Monoclinic Ru2O3 from first principles

The starting structure is that of V2O3 (P-1), with V replaced by Ru.

How was it computed?
The geometry is from PBE (420 eV cutoff) under symmetry constraints. Values from the machine-learned potential MACE-MPA-0 and r2SCAN follow a separate relaxation.

Computing times, on virtual CPUs of a shared Intel Xeon (Granite Rapids) server
Method | k-points | One run
PBE | 7×7×7 | 95 s on 1 CPU
r2SCAN | 7×7×7 | 50 s on 1 CPU
MACE-MPA-0 | n/a | under 1 s on 1 CPU
One run is the wall time to compute the 10-atom cell from scratch, at fixed geometry with those k-points, plus any analysis of its bands, orbitals and charges, which differs between methods.

The density of states is a broadened average over interpolated bands, and can be 20% or more from the value at the Fermi level itself.

Where are the atoms?
The crystal is monoclinic (C2/c). Its primitive cell in fractional coordinates:
a, b, c = 5.298, 4.941, 5.718 Å; α, β, γ = 89.42°, 117.59°, 122.42°
O 0.657 0.9141 0.2119
O 0.343 0.0859 0.7881
O 0.969 0.4141 0.7119
O 0.031 0.5859 0.2881
O 0.3142 0.25 0.25
O 0.6858 0.75 0.75
Ru 0.8293 0.1833 0.97
Ru 0.1759 0.3167 0.53
Ru 0.1707 0.8167 0.03
Ru 0.8241 0.6833 0.47

What does the calculation predict?
Method | Formation energy (eV/atom) | Bulk modulus (GPa) | Density of states within 0.4 eV of E_F (states/eV per atom) | Shear modulus (GPa)
PBE | −0.742 | 248 | 0.49 | 100
MACE-MPA-0 | −0.886 | 252 | n/a | 58
r2SCAN | −0.951 | n/a | 0.33 | n/a

The tight-binding model GFN1-xTB disagrees on the bulk modulus, giving 155 GPa.

What is known of its stability?
At 0 K, PBE finds no imaginary vibration at the zone centre.